Relaxed structures: Cd3Hg3Se2Te4

One point defect at a time was put into Cd3Hg3Se2Te4: Cd vacancy (site 2 of 3); H interstitial. The perfect cell has 24 atoms. Its lattice was held, and the atoms relaxed.

Cd3Hg3Se2Te4 (P1), relaxed in r2SCAN:
24
Lattice="-0.0001 8.9323 -0.0001 -2.7764 4.4661 7.2373 8.1109 2.2329 7.3224" pbc="T T T"
Cd 0 2.854 0.003
Cd 0 7.32 0.003
Te 0.809 1.928 2.56
Te 0.809 6.394 2.56
Hg 5.369 2.268 4.974
Hg 5.369 6.735 4.974
Te 3.339 5.018 5.518
Te 3.339 9.484 5.518
Se -0.549 4.064 6.069
Se -0.549 8.53 6.069
Cd 1.021 6.392 6.409
Cd 1.021 10.858 6.409
Cd 4.315 4.158 8.146
Cd 4.315 8.625 8.145
Se 5.882 6.297 8.494
Se 5.882 10.763 8.494
Te 1.997 7.251 9.038
Te 1.997 11.717 9.037
Hg -0.034 8.967 9.581
Hg -0.034 13.433 9.581
Hg 6.721 6.932 10.943
Hg 6.721 11.398 10.943
Te 4.525 8.629 12.004
Te 4.525 13.095 12.004

A neutral Cd vacancy (site 2 of 3) in Cd3Hg3Se2Te4 (P1), 24-atom cell, relaxed in r2SCAN:
23
Lattice="-0.0001 8.9323 -0.0001 -2.7764 4.4661 7.2373 8.1109 2.2329 7.3224" pbc="T T T"
Cd 0.008 2.993 0.006
Te 0.815 6.231 2.098
Te 0.784 1.956 2.535
Hg 2.809 4.453 2.702
Hg -1.284 4.818 3.546
Hg -1.312 8.713 3.555
Hg 5.372 6.755 4.86
Hg 5.553 2.099 5.141
Te 3.336 9.496 5.497
Te 3.396 5.04 5.563
Se -0.526 4.227 5.977
Se -0.499 8.578 5.979
Cd 1.022 11.021 6.142
Cd 1.043 6.412 6.379
Cd 4.213 8.742 8.198
Se 5.84 6.403 8.453
Se 5.816 10.831 8.531
Te 1.859 11.734 8.881
Te 1.994 7.216 9.04
Cd 4.395 4.203 9.074
Hg -0.34 13.259 9.397
Te 4.54 13.088 11.982
Te 4.514 8.616 12.056

A neutral Cd vacancy (site 2 of 3) in Cd3Hg3Se2Te4 (P1), 24-atom cell, relaxed in PBEsol:
23
Lattice="0.0012 8.7886 -0.0006 -2.7574 4.3935 7.1312 7.9636 2.1977 7.1792" pbc="T T T"
Te 0.776 6.161 1.989
Hg 2.4 8.642 2.227
Te 0.753 1.971 2.543
Hg 2.729 4.384 2.71
Hg -1.258 4.786 3.506
Hg -1.3 8.617 3.47
Hg 5.454 2.054 4.978
Te 3.251 9.285 5.358
Te 3.343 4.892 5.541
Se -0.601 4.138 5.941
Se -0.492 8.438 5.897
Cd 0.991 10.842 6.049
Cd 0.997 6.266 6.317
Cd -2.73 7.371 7.136
Cd 4.106 8.612 8.062
Se 5.737 6.331 8.274
Se 5.727 10.669 8.279
Cd 4.284 4.15 8.813
Te 1.81 11.478 8.788
Te 1.94 7.069 8.943
Te 4.47 12.89 11.723
Te 4.412 8.528 11.808
Hg 2.521 11.022 11.873

A neutral H interstitial in Cd3Hg3Se2Te4 (P1), 24-atom cell, relaxed in r2SCAN:
25
Lattice="-0.0001 8.9323 -0.0001 -2.7764 4.4661 7.2373 8.1109 2.2329 7.3224" pbc="T T T"
Te 0.774 1.951 2.508
Te 0.764 6.371 2.541
Hg -1.117 4.127 3.497
Hg -1.29 9.02 3.545
Hg 5.119 6.987 5.17
Te 3.281 4.982 5.428
Te 3.221 9.532 5.399
Se -0.549 8.567 6.064
Se -0.628 4.127 6.219
Cd 1.004 6.388 6.376
Cd 0.972 10.914 6.527
Cd 8.076 5.302 7.338
Cd 8.03 9.488 7.32
Cd 4.306 4.168 8.037
Cd 4.214 8.745 8.019
Se 5.789 6.367 8.307
Se 5.863 10.783 8.43
Te 2.022 7.265 9.008
Te 2.088 11.688 9.073
Hg -0.119 13.345 9.317
Hg -0.016 8.99 9.575
H 3.748 9.631 11.41
Hg 2.63 6.569 11.96
Te 4.527 13.06 11.978
Te 4.713 8.421 12.057

A neutral H interstitial in Cd3Hg3Se2Te4 (P1), 24-atom cell, relaxed in PBEsol:
25
Lattice="0.0012 8.7886 -0.0006 -2.7574 4.3935 7.1312 7.9636 2.1977 7.1792" pbc="T T T"
Te 0.743 1.923 2.481
Te 0.729 6.309 2.542
Hg -1.127 4.093 3.445
Hg -1.29 8.772 3.486
Hg 5.004 6.893 5.06
Te 3.148 9.366 5.244
Te 3.21 4.846 5.301
Se -0.539 8.452 6.02
Se -0.652 4.091 6.111
Cd 1.01 6.299 6.276
Cd 0.938 10.757 6.398
Cd 7.926 5.186 7.18
Cd 7.891 9.311 7.166
Cd 4.178 4.138 7.915
Cd 4.082 8.644 7.886
Se 5.686 6.296 8.157
Se 5.749 10.649 8.197
Te 2.007 7.073 8.884
Te 2.051 11.418 8.935
Hg -0.123 13.093 9.25
Hg -0.092 8.764 9.401
H 3.567 9.57 11.264
Te 4.455 12.856 11.72
Hg 2.615 6.469 11.827
Te 4.647 8.356 11.783
